Relaxed structures: MoN

A uniaxial stress strained MoN along [0001]. Positive strain is tensile. The atoms and the rest of the lattice relaxed, so that the only stress is the imposed one.

MoN (P63/mmc), -0.5% uniaxial strain along [0001], relaxed in PBEsol (VASP):
{"group": "P6_3/mmc", "cell": {"a": 2.901, "c": 5.408}, "sites": [["Mo", "2c", "1/3", "2/3", 0.25], ["N", "2a", 0, 0, 0]]}

MoN (P63/mmc), +0.5% uniaxial strain along [0001], relaxed in PBEsol (VASP):
{"group": "P6_3/mmc", "cell": {"a": 2.892, "c": 5.462}, "sites": [["Mo", "2c", "1/3", "2/3", 0.25], ["N", "2a", 0, 0, 0]]}

MoN (P63/mmc), +1% uniaxial strain along [0001], relaxed in PBEsol (VASP):
{"group": "P6_3/mmc", "cell": {"a": 2.888, "c": 5.49}, "sites": [["Mo", "2c", "1/3", "2/3", 0.25], ["N", "2a", 0, 0, 0]]}

MoN (P63/mmc), +1% uniaxial strain along [0001], other dimensions held, relaxed in PBEsol (VASP):
{"group": "P6_3/mmc", "cell": {"a": 2.897, "c": 5.49}, "sites": [["Mo", "2c", "1/3", "2/3", 0.25], ["N", "2a", 0, 0, 0]]}
